Relaxed structures: SrCaMg4Pt2

In SrCaMg4Pt2, a fraction x of the Ca atoms was replaced by Y. Every composition used one cell of 16 atoms with 2 of these sites, and the atoms and the lattice relaxed.

SrCaMg4Pt2 (Pm), relaxed in r2SCAN:
{"group": "Pm", "cell": {"a": 4.297, "b": 8.112, "c": 5.866, "beta": 111.49}, "sites": [["Ca", "1b", 0.8892, 0.5, 0.7786], ["Mg", "2c", 0.2792, 0.1936, 0.5585], ["Mg", "2c", 0.6091, 0.3138, 0.2181], ["Pt", "1a", 0.7137, 0, 0.4277], ["Pt", "1b", 0.1751, 0.5, 0.3498], ["Sr", "1a", 0.9982, 0, 0.9961]]}

SrCaMg4Pt2 (Pm), relaxed in PBEsol:
{"group": "Pm", "cell": {"a": 4.271, "b": 8.096, "c": 5.774, "beta": 111.7}, "sites": [["Ca", "1b", 0.8876, 0.5, 0.7753], ["Mg", "2c", 0.2826, 0.1945, 0.5651], ["Mg", "2c", 0.6057, 0.3125, 0.2115], ["Pt", "1a", 0.7141, 0, 0.4277], ["Pt", "1b", 0.175, 0.5, 0.3504], ["Sr", "1a", 0.9994, 0, 0.9991]]}

SrCaMg4Pt2 (Pm), relaxed in HSE06:
{"group": "Pm", "cell": {"a": 4.302, "b": 8.13, "c": 5.901, "beta": 111.35}, "sites": [["Ca", "1b", 0.8894, 0.5, 0.779], ["Mg", "2c", 0.2791, 0.1936, 0.5584], ["Mg", "2c", 0.609, 0.3134, 0.218], ["Pt", "1a", 0.7134, 0, 0.4271], ["Pt", "1b", 0.1756, 0.5, 0.3508], ["Sr", "1a", 0.998, 0, 0.9958]]}

Sr2CaYMg8Pt4 (Cm), relaxed in PBEsol:
{"group": "Cm", "cell": {"a": 8.451, "b": 16.399, "c": 5.674, "beta": 111.84}, "sites": [["Ca", "2a", 0.3079, 0.5, 0.225], ["Mg", "4b", 0.1057, 0.3471, 0.4284], ["Mg", "4b", 0.1092, 0.1516, 0.4307], ["Mg", "4b", 0.4476, 0.4064, 0.792], ["Mg", "4b", 0.4504, 0.0951, 0.799], ["Pt", "2a", 0.1523, 0.5, 0.6319], ["Pt", "2a", 0.1692, 0, 0.6574], ["Pt", "4b", 0.3927, 0.2509, 0.5704], ["Sr", "4b", 0.2494, 0.2485, 0.9976], ["Y", "2a", 0.3078, 0, 0.2384]]}

Sr2CaYMg8Pt4 (Cm), relaxed in HSE06:
{"group": "Cm", "cell": {"a": 8.511, "b": 16.524, "c": 5.762, "beta": 111.63}, "sites": [["Ca", "2a", 0.1926, 0.5, 0.7782], ["Mg", "4b", 0.0512, 0.0944, 0.2066], ["Mg", "4b", 0.0535, 0.4069, 0.2139], ["Mg", "4b", 0.3892, 0.1519, 0.563], ["Mg", "4b", 0.3929, 0.3467, 0.5659], ["Pt", "2a", 0.3304, 0, 0.342], ["Pt", "2a", 0.3487, 0.5, 0.3703], ["Pt", "4b", 0.1073, 0.251, 0.4297], ["Sr", "4b", 0.25, 0.2485, 0.9999], ["Y", "2a", 0.1926, 0, 0.7626]]}

SrYMg4Pt2 (Pm), relaxed in r2SCAN:
{"group": "Pm", "cell": {"a": 4.209, "b": 8.276, "c": 5.691, "beta": 111.65}, "sites": [["Mg", "2c", 0.2852, 0.196, 0.5704], ["Mg", "2c", 0.6012, 0.3112, 0.2023], ["Pt", "1a", 0.7161, 0, 0.4323], ["Pt", "1b", 0.18, 0.5, 0.3602], ["Sr", "1a", 0.0014, 0, 0.003], ["Y", "1b", 0.8825, 0.5, 0.7646]]}

SrYMg4Pt2 (Pm), relaxed in PBEsol:
{"group": "Pm", "cell": {"a": 4.182, "b": 8.252, "c": 5.618, "beta": 111.79}, "sites": [["Mg", "2c", 0.2877, 0.1965, 0.5753], ["Mg", "2c", 0.5988, 0.31, 0.1976], ["Pt", "1a", 0.7159, 0, 0.4319], ["Pt", "1b", 0.1801, 0.5, 0.3602], ["Sr", "1a", 0.0023, 0, 0.005], ["Y", "1b", 0.8815, 0.5, 0.7626]]}

SrYMg4Pt2 (Pm), relaxed in HSE06:
{"group": "Pm", "cell": {"a": 4.206, "b": 8.326, "c": 5.693, "beta": 111.61}, "sites": [["Mg", "2c", 0.2852, 0.1963, 0.5704], ["Mg", "2c", 0.601, 0.311, 0.202], ["Pt", "1a", 0.7163, 0, 0.4328], ["Pt", "1b", 0.1807, 0.5, 0.3616], ["Sr", "1a", 0.0015, 0, 0.0035], ["Y", "1b", 0.8817, 0.5, 0.763]]}
